Computed properties of Ca4MgTe5 (R-3m)

The starting structure is a calculated one from the Alexandria database (agm006100762).

How was it computed?
HSE06: hybrid DFT (VASP), gave the structure
G0W0@PBE: many-body GW (VASP), at the HSE06 geometry
r2SCAN: meta-GGA DFT (VASP), relaxed for itself

Computing times, on virtual CPUs of a shared Intel Xeon server
Method | k-points | One run
HSE06 (VASP) | 4×4×4 | 26 min on 16 CPUs
r2SCAN (VASP) | 7×7×7 | 3.4 min on 6 CPUs
LAK (VASP) | 7×7×7 | 26 min on 4 CPUs
G0W0@PBE (VASP) | 4×4×4 | 26 min on 16 CPUs
One run is the wall time to compute the 10-atom cell from scratch, at fixed geometry with those k-points, plus any analysis of its bands, orbitals and charges, which differs between methods. Semilocal runs correct the energies, forces and stresses of HSE06 (VASP) for a coarse k-mesh, and a single run's time leaves them out.

The G0W0@PBE gap is rough, as its basis and k-mesh aren't fully converged. Spin-orbit coupling is left out of the properties listed below, though the crystal holds Te. The HSE06 k-mesh is coarse, which can put its gap about 0.05 eV off.

Where are the atoms?
data_Ca4MgTe5
_symmetry_space_group_name_H-M 'R-3m'
_symmetry_Int_Tables_number 166
_cell_length_a 4.445
_cell_length_b 4.445
_cell_length_c 54.593
_cell_angle_alpha 90
_cell_angle_beta 90
_cell_angle_gamma 120
loop_
_atom_site_label
_atom_site_fract_x
_atom_site_fract_y
_atom_site_fract_z
Mg1 0 0 0
Ca1 0 0 0.2008
Ca2 0 0 0.3976
Te1 0 0 0.5
Te2 0 0 0.0984
Te3 0 0 0.3039

Ca has 6 Te at 3.17 to 3.19 Å; Mg has 6 Te at 3.03 Å.

What does the calculation predict?
Band gap (eV): HSE06 gives 2.33, G0W0@PBE gives 2.68, r2SCAN gives 1.98
Formation energy (eV/atom): HSE06 gives −1.651, r2SCAN gives −1.723
Volume per atom (Å³): HSE06 gives 31.14, r2SCAN gives 31.29
Harmonic-mean electron mass (m_e): r2SCAN gives 0.395
Harmonic-mean hole mass (m_e): r2SCAN gives 0.40

In HSE06 the gap is indirect; the valence edge is mainly Te p; the conduction edge is mainly Ca d.

What is known of its stability?
At 0 K, the machine-learned potential PET-OMat-S+D3(BJ) finds no imaginary vibration in a supercell of 40 atoms.